Relaxed structures: NbIr2Rh

The amount of Ta in NbIr2Rh was varied, by putting it in place of one Nb atom in cells of 32 and 16 atoms. In each cell the atoms and the lattice relaxed.

NbIr2Rh (P4/mmm), relaxed in optB88-vdW (VASP):
{"group": "P4/mmm", "cell": {"a": 3.925, "c": 3.902}, "sites": [["Ir", "2e", 0, 0.5, 0.5], ["Nb", "1a", 0, 0, 0], ["Rh", "1c", 0.5, 0.5, 0]]}

NbIr2Rh (P4/mmm), relaxed in HISS (our DFT code):
{"group": "P4/mmm", "cell": {"a": 3.867, "c": 3.837}, "sites": [["Ir", "2e", 0, 0.5, 0.5], ["Nb", "1a", 0, 0, 0], ["Rh", "1c", 0.5, 0.5, 0]]}

Ta substituting for Nb in NbIr2Rh (P4/mmm), 12.5% Ta, relaxed in r2SCAN (our DFT code):
{"group": "I4/mmm", "cell": {"a": 7.791, "c": 15.495}, "sites": [["Ir", "16n", 0, 0.25, 0.125], ["Ir", "16n", 0, 0.25, 0.375], ["Nb", "2b", 0, 0, 0.5], ["Nb", "4c", 0, 0.5, 0], ["Nb", "4d", 0, 0.5, 0.25], ["Nb", "4e", 0, 0, 0.2502], ["Rh", "8f", 0.25, 0.25, 0.25], ["Rh", "8h", 0.25, 0.25, 0], ["Ta", "2a", 0, 0, 0]]}

Ta substituting for Nb in NbIr2Rh (P4/mmm), 12.5% Ta, relaxed in PBEsol (our DFT code):
{"group": "I4/mmm", "cell": {"a": 7.75, "c": 15.436}, "sites": [["Ir", "16n", 0, 0.25, 0.375], ["Ir", "16n", 0, 0.2501, 0.125], ["Nb", "2b", 0, 0, 0.5], ["Nb", "4c", 0, 0.5, 0], ["Nb", "4d", 0, 0.5, 0.25], ["Nb", "4e", 0, 0, 0.2502], ["Rh", "8f", 0.25, 0.25, 0.25], ["Rh", "8h", 0.2499, 0.2499, 0.5], ["Ta", "2a", 0, 0, 0]]}

Ta substituting for Nb in NbIr2Rh (P4/mmm), 12.5% Ta, relaxed in r2SCAN+SOC (our DFT code):
{"group": "I4/mmm", "cell": {"a": 7.788, "c": 15.51}, "sites": [["Ir", "16n", 0, 0.2499, 0.1249], ["Ir", "16n", 0, 0.2501, 0.375], ["Nb", "2b", 0, 0, 0.5], ["Nb", "4c", 0, 0.5, 0], ["Nb", "4d", 0, 0.5, 0.25], ["Nb", "4e", 0, 0, 0.2502], ["Rh", "8f", 0.25, 0.25, 0.25], ["Rh", "8h", 0.25, 0.25, 0], ["Ta", "2a", 0, 0, 0]]}

Ta substituting for Nb in NbIr2Rh (P4/mmm), 12.5% Ta, relaxed in HSE06 (our DFT code):
{"group": "I4/mmm", "cell": {"a": 7.754, "c": 15.41}, "sites": [["Ir", "16n", 0, 0.25, 0.375], ["Ir", "16n", 0, 0.2501, 0.1251], ["Nb", "2b", 0, 0, 0.5], ["Nb", "4c", 0, 0.5, 0], ["Nb", "4d", 0, 0.5, 0.25], ["Nb", "4e", 0, 0, 0.2502], ["Rh", "8f", 0.25, 0.25, 0.25], ["Rh", "8h", 0.2499, 0.2499, 0.5], ["Ta", "2a", 0, 0, 0]]}

Ta substituting for Nb in NbIr2Rh (P4/mmm), 25% Ta, relaxed in r2SCAN (our DFT code):
{"group": "I4/mmm", "cell": {"a": 7.79, "c": 7.747}, "sites": [["Ir", "16n", 0, 0.25, 0.25], ["Nb", "2b", 0, 0, 0.5], ["Nb", "4c", 0, 0.5, 0], ["Rh", "8h", 0.2499, 0.2499, 0.5], ["Ta", "2a", 0, 0, 0]]}

Ta substituting for Nb in NbIr2Rh (P4/mmm), 25% Ta, relaxed in PBEsol (our DFT code):
{"group": "I4/mmm", "cell": {"a": 7.749, "c": 7.719}, "sites": [["Ir", "16n", 0, 0.2501, 0.2501], ["Nb", "2b", 0, 0, 0.5], ["Nb", "4c", 0, 0.5, 0], ["Rh", "8h", 0.2498, 0.2498, 0.5], ["Ta", "2a", 0, 0, 0]]}

Ta substituting for Nb in NbIr2Rh (P4/mmm), 25% Ta, relaxed in optB88-vdW (VASP):
{"group": "I4/mmm", "cell": {"a": 7.85, "c": 7.804}, "sites": [["Ir", "16n", 0, 0.2501, 0.2501], ["Nb", "2b", 0, 0, 0.5], ["Nb", "4c", 0, 0.5, 0], ["Rh", "8h", 0.2498, 0.2498, 0.5], ["Ta", "2a", 0, 0, 0]]}

Ta substituting for Nb in NbIr2Rh (P4/mmm), 25% Ta, relaxed in r2SCAN+SOC (our DFT code):
{"group": "I4/mmm", "cell": {"a": 7.788, "c": 7.754}, "sites": [["Ir", "16n", 0, 0.25, 0.2499], ["Nb", "2b", 0, 0, 0.5], ["Nb", "4c", 0, 0.5, 0], ["Rh", "8h", 0.2499, 0.2499, 0.5], ["Ta", "2a", 0, 0, 0]]}

Ta substituting for Nb in NbIr2Rh (P4/mmm), 25% Ta, relaxed in HSE06 (our DFT code):
{"group": "I4/mmm", "cell": {"a": 7.756, "c": 7.703}, "sites": [["Ir", "16n", 0, 0.2502, 0.2502], ["Nb", "2b", 0, 0, 0.5], ["Nb", "4c", 0, 0.5, 0], ["Rh", "8h", 0.2498, 0.2498, 0.5], ["Ta", "2a", 0, 0, 0]]}

Ta substituting for Nb in NbIr2Rh (P4/mmm), 25% Ta, relaxed in HISS (our DFT code):
{"group": "I4/mmm", "cell": {"a": 7.734, "c": 7.676}, "sites": [["Ir", "16n", 0, 0.2502, 0.2502], ["Nb", "2b", 0, 0, 0.5], ["Nb", "4c", 0, 0.5, 0], ["Rh", "8h", 0.2498, 0.2498, 0.5], ["Ta", "2a", 0, 0, 0]]}
